Relaxed structures: In4Se3S

In In4Se3S, one In atom in 16 (site 1 of 4) was replaced by Sn or Pb. All runs used one cell of 32 atoms, in which the atoms and the lattice relaxed.

Sn substituting for In (site 1 of 4) in In4Se3S (R3m), 1 in 16, spin-polarized, relaxed in r2SCAN+D3(BJ):
{"group": "R3m", "cell": {"a": 7.998, "c": 50.23}, "sites": [["In", "3a", 0, 0, 0.5023], ["In", "3a", 0, 0, 0.9422], ["In", "3a", 0, 0, 0.9978], ["In", "9b", 0.0004, 0.5002, 0.9422], ["In", "9b", 0.0005, 0.5003, 0.9978], ["In", "9b", 0.0021, 0.5011, 0.5011], ["In", "9b", 0.1667, 0.3335, 0.7789], ["S", "3a", 0, 0, 0.5872], ["S", "9b", 0.1667, 0.3335, 0.9205], ["Se", "3a", 0, 0, 0.0866], ["Se", "3a", 0, 0, 0.1925], ["Se", "3a", 0, 0, 0.6897], ["Se", "9b", 0, 0.5, 0.69], ["Se", "9b", 0.1693, 0.3385, 0.5271], ["Se", "9b", 0.1727, 0.3453, 0.4184], ["Sn", "3a", 0, 0, 0.4426]]}

Sn substituting for In (site 1 of 4) in In4Se3S (R3m), 1 in 16, spin-polarized, relaxed in rVV10:
{"group": "R3m", "cell": {"a": 8.176, "c": 49.813}, "sites": [["In", "3a", 0, 0, 0.5014], ["In", "3a", 0, 0, 0.5586], ["In", "3a", 0, 0, 0.9963], ["In", "9b", 0.0017, 0.5008, 0.0553], ["In", "9b", 0.1669, 0.3338, 0.8919], ["In", "9b", 0.167, 0.334, 0.8349], ["In", "9b", 0.167, 0.3341, 0.3316], ["S", "3a", 0, 0, 0.914], ["S", "9b", 0, 0.5, 0.9141], ["Se", "3a", 0, 0, 0.3059], ["Se", "3a", 0, 0, 0.4153], ["Se", "3a", 0, 0, 0.8089], ["Se", "9b", 0.0002, 0.5001, 0.8087], ["Se", "9b", 0.0067, 0.5033, 0.305], ["Se", "9b", 0.0089, 0.5045, 0.4162], ["Sn", "3a", 0, 0, 0.0574]]}

Pb substituting for In (site 1 of 4) in In4Se3S (R3m), 1 in 16, spin-polarized, relaxed in r2SCAN+D3(BJ):
{"group": "R3m", "cell": {"a": 8.012, "c": 50.299}, "sites": [["In", "3a", 0, 0, 0.5023], ["In", "3a", 0, 0, 0.5579], ["In", "3a", 0, 0, 0.994], ["In", "9b", 0.1669, 0.3338, 0.8356], ["In", "9b", 0.167, 0.3339, 0.891], ["In", "9b", 0.1679, 0.3358, 0.3329], ["In", "9b", 0.1685, 0.337, 0.3885], ["Pb", "3a", 0, 0, 0.0553], ["S", "3a", 0, 0, 0.9126], ["S", "9b", 0.0005, 0.5002, 0.9127], ["Se", "3a", 0, 0, 0.3082], ["Se", "3a", 0, 0, 0.413], ["Se", "3a", 0, 0, 0.8106], ["Se", "9b", 0.013, 0.5065, 0.3057], ["Se", "9b", 0.015, 0.5075, 0.4156], ["Se", "9b", 0.1668, 0.3336, 0.1436]]}

Pb substituting for In (site 1 of 4) in In4Se3S (R3m), 1 in 16, spin-polarized, relaxed in rVV10:
{"group": "R3m", "cell": {"a": 8.188, "c": 49.84}, "sites": [["In", "3a", 0, 0, 0.507], ["In", "3a", 0, 0, 0.9413], ["In", "3a", 0, 0, 0.9985], ["In", "9b", 0.0006, 0.5003, 0.9984], ["In", "9b", 0.0008, 0.5004, 0.9414], ["In", "9b", 0.0013, 0.5006, 0.5012], ["In", "9b", 0.0025, 0.5012, 0.4441], ["Pb", "3a", 0, 0, 0.4441], ["S", "3a", 0, 0, 0.5861], ["S", "9b", 0.1669, 0.3337, 0.9193], ["Se", "3a", 0, 0, 0.0853], ["Se", "3a", 0, 0, 0.1935], ["Se", "3a", 0, 0, 0.6908], ["Se", "9b", 0.0001, 0.5, 0.6912], ["Se", "9b", 0.1736, 0.3472, 0.4163], ["Se", "9b", 0.1736, 0.3472, 0.529]]}
